Computed properties of In7CCl12 (R-3)

This crystal was modelled from Ga7CCl12 (R3; itself made from Sc7CBr12 by substitution) by replacing Ga by In.

VASP relaxed the cell in PBE, with PBE PAW potentials (C, Cl, In_d), a 520 eV cutoff, Gaussian smearing of 0.1 eV. A copy was also relaxed with the machine-learned potential PET-MAD-S 1.6.

Computing times, on virtual CPUs of a shared server
Method | k-points | One run
PBE (VASP) | 4×4×4 | 2.9 min on 8 CPUs
r2SCAN+D4 (VASP) | 4×4×4 | 3.9 min on 16 CPUs
PET-MAD-S 1.6 | n/a | under 1 s on 1 CPU
One run is the wall time to compute the 20-atom cell from scratch, at fixed geometry with those k-points, plus any analysis of its bands, orbitals and charges, which differs between methods.

A machine-learned potential finds that this structure, once disturbed, distorts and gains at least 101 meV per atom. The density of states is a broadened average over interpolated bands, and can be 20% or more from the value at the Fermi level itself. The formation energy's elemental references include diamond-cubic C.

The crystal is trigonal (R-3). Its primitive cell in extended XYZ format, in Å:
20
Lattice="6.9383 4.0058 3.2867 -6.9383 4.0058 3.2867 0 -8.0117 3.2867" pbc="T T T"
C 0 0 0.022
Cl -4.202 1.075 2.998
Cl 3.032 3.101 2.998
Cl 1.17 -4.177 2.998
Cl 1.409 1.517 6.457
Cl 0.61 -1.979 6.457
Cl -2.019 0.461 6.457
Cl -3.032 -3.101 6.905
Cl -1.17 4.177 6.905
Cl 4.202 -1.075 6.905
Cl 2.019 -0.461 3.447
Cl -1.409 -1.517 3.447
Cl -0.61 1.979 3.447
In 0 0 4.952
In 2.069 -0.503 8.457
In -1.47 -1.541 8.457
In -0.599 2.044 8.457
In 1.47 1.541 1.446
In 0.599 -2.044 1.446
In -2.069 0.503 1.446

Formation energy (eV/atom): PBE gives −0.715, PET-MAD-S 1.6 gives −0.878
Volume per atom (Å³): PBE gives 27.40, PET-MAD-S 1.6 gives 26.06
Bulk modulus (GPa): PET-MAD-S 1.6 gives 25
Density of states within 0.4 eV of E_F (states/eV per atom): PBE gives 0.18

It has no band gap in PBE, and the states at the Fermi level are mainly In s and Cl p.

At 0 K, PET-MAD-S 1.6 finds it unstable, with imaginary vibration at the zone centre (down to 222i cm⁻¹).